Computed properties of SrMg4InPd2 (Immm)

This crystal was modelled from SrMg5Pd2 (Immm) by replacing 20% of the Mg by In in an ordered pattern.

How was it computed?
The DFT code relaxed the cell in r2SCAN, with the DFT code's soft PAW datasets, plane waves to 500 eV, Gaussian smearing of 0.1 eV. A copy was also relaxed with PBEsol and the machine-learned potential SevenNet-0.

Computing times, on virtual CPUs of a shared AMD EPYC server
Method | k-points | One run
r2SCAN | 9×9×9 | 2.2 min on 1 CPU
PBEsol | 9×9×9 | 75 s on 1 CPU
SevenNet-0 | n/a | under 1 s on 1 CPU
One run is the wall time to compute the 8-atom cell from scratch, at fixed geometry with those k-points, plus any analysis of its bands, orbitals and charges, which differs between methods.

The density of states is a broadened average over interpolated bands, and can be 20% or more from the value at the Fermi level itself.

What does the calculation predict?
Formation energy (eV/atom): r2SCAN gives −0.463, PBEsol gives −0.436, SevenNet-0 gives −0.457
Volume per atom (Å³): r2SCAN gives 22.86, PBEsol gives 22.41, SevenNet-0 gives 23.09
Bulk modulus (GPa): PBEsol gives 49, SevenNet-0 gives 43
Density of states within 0.4 eV of E_F (states/eV per atom): r2SCAN gives 0.46, PBEsol gives 0.49

It has no band gap in r2SCAN.

What is known of its stability?
At 0 K, r2SCAN finds no imaginary vibration at the zone centre.

Where are the atoms?
data_SrMg4InPd2
_symmetry_space_group_name_H-M 'Immm'
_symmetry_Int_Tables_number 71
_cell_length_a 4.192
_cell_length_b 8.112
_cell_length_c 10.755
_cell_angle_alpha 90
_cell_angle_beta 90
_cell_angle_gamma 90
loop_
_atom_site_label
_atom_site_fract_x
_atom_site_fract_y
_atom_site_fract_z
In1 0 0.5 0
Mg1 0 0.1869 0.3389
Sr1 0 0 0
Pd1 0.5 0 0.2483